Relaxed structures: TaW2

A uniaxial stress strained TaW2 along [001]. Positive strain is tensile. Indices refer to the conventional cell of the ordered crystal (Fmmm). On the cubic axes of the simpler crystal in which Ta and W aren't told apart, [001] is of the type <110>. The atoms and the rest of the lattice relaxed, so that the only stress is the imposed one.

TaW2 (Fmmm), -2.4% uniaxial strain along [001], relaxed in PBEsol (VASP):
{"group": "Fmmm", "cell": {"a": 3.204, "b": 4.584, "c": 13.173}, "sites": [["Ta", "4b", 0, 0, 0.5], ["W", "8i", 0, 0, 0.1689]]}

TaW2 (Fmmm), -1.2% uniaxial strain along [001], relaxed in PBEsol (VASP):
{"group": "Fmmm", "cell": {"a": 3.191, "b": 4.563, "c": 13.335}, "sites": [["Ta", "4b", 0, 0, 0.5], ["W", "8i", 0, 0, 0.1689]]}

TaW2 (Fmmm), +1.2% uniaxial strain along [001], relaxed in PBEsol (VASP):
{"group": "Fmmm", "cell": {"a": 3.172, "b": 4.516, "c": 13.658}, "sites": [["Ta", "4b", 0, 0, 0.5], ["W", "8i", 0, 0, 0.1691]]}

TaW2 (Fmmm), +2.4% uniaxial strain along [001], relaxed in PBEsol (VASP):
{"group": "Fmmm", "cell": {"a": 3.165, "b": 4.494, "c": 13.82}, "sites": [["Ta", "4b", 0, 0, 0.5], ["W", "8i", 0, 0, 0.1691]]}

TaW2 (Fmmm), +2.4% uniaxial strain along [001], other dimensions held, relaxed in PBEsol (VASP):
{"group": "Fmmm", "cell": {"a": 3.181, "b": 4.54, "c": 13.82}, "sites": [["Ta", "4b", 0, 0, 0.5], ["W", "8i", 0, 0, 0.1693]]}
